Trigonal Sc2TiN2 from first principles

Sc2TiN2 was modelled from Sc2ZrN2 (R-3m) by replacing Zr by Ti.

Method
Structure relaxed by PBEsol in our DFT code. Relaxed separately: the machine-learned potential PET-MAD-S 1.6.

Computing times, on virtual CPUs of a shared AMD EPYC server
Method | k-points | One run
PBEsol (our DFT code) | 14×14×14 | 40 s on 1 CPU
r2SCAN (our DFT code) | 14×14×14 | 68 s on 1 CPU
MS0 (VASP) | 14×14×14 | not given
HSE06 (our DFT code) | 11×11×11 | 30 s on 8 CPUs
HSE03+SOC (our DFT code) | 11×11×11 | 87 s on 16 CPUs
PET-MAD-S 1.6 | n/a | under 1 s on 1 CPU
PBEsol+DMFT (w2dynamics) | 14×14×14 | not given
One run is the wall time to compute the 5-atom cell from scratch, at fixed geometry with those k-points, plus any analysis of its bands, orbitals and charges, which differs between methods. DMFT's k-points and times are for primitive cells, which can have fewer atoms, and one run covers its bands and all the iterations of its loop.

The plasma energy is the unscreened one, from the bands' slopes on the Fermi surface, which was sampled on a fine grid of its own, and not on the k-mesh. It is not the plasmon's energy, which is shifted by transitions between bands. Among metals that have been measured, Drude fits to optical data mostly come within 10% of such values for simple and noble metals. They are up to about 40% lower for transition metals and their compounds, and lower still for strongly correlated ones. The mean over directions is a root mean square, and can be far from the value in any one direction: here the values in the basal plane and along c differ by a factor of up to 1.8. The resistivity is only the part that phonons cause in a perfect, ordered crystal, by the Boltzmann equation with harmonic phonons and no thermal expansion. In tests, half of 74 compounds measured 1.1 to 2 times r2SCAN's value, or 1.2 to 2.1 times PBEsol's, in part from their defects. A quarter measured more, carbides often several times as much, and a few about a third less than was computed. The mean over directions is the inverse of the mean conductivity, and is near a polycrystal's value.

Structure
The crystal is trigonal (R-3m). Its primitive cell in extended XYZ format, in Å:
5
Lattice="-3.1094 0 0 1.5547 -2.6928 0 1.5547 0.8976 7.675" pbc="T T T"
N -1.555 -0.898 1.196
N 1.555 -0.898 6.479
Sc 0 0 5.302
Sc 0 -1.795 2.373
Ti 0 0 0

Stability
At 0 K, PBEsol finds no imaginary vibration in a supercell of 625 atoms, though r2SCAN in our DFT code finds an imaginary vibration in a supercell of 625 atoms, which may only come from too few k-points.

Properties
Method | Formation energy (eV/atom) | Volume per atom (Å³) | Resistivity from phonons at 300 K (mean over directions), in μΩ cm | Drude plasma energy (mean over directions), in eV
PBEsol | −1.626 | 12.85 | 24.0 | 2.40
PET-MAD-S 1.6 | −1.655 | 13.10 | n/a | n/a

It has no band gap in PBEsol, and the states at the Fermi level are mainly Sc d and Ti d. It has none in HSE06 or HSE03+SOC either. Dynamical mean-field theory (PBEsol+DMFT in w2dynamics; U = 4.6 eV and J = 0.57 eV on Ti d; a static U of 6 eV on N p) describes the paramagnet at 600 K. Such results depend on U and J, and some true Mott insulators stay metals. The paramagnet is a Fermi liquid. It has a mass enhancement of 1.0 and no large unscreened d moment.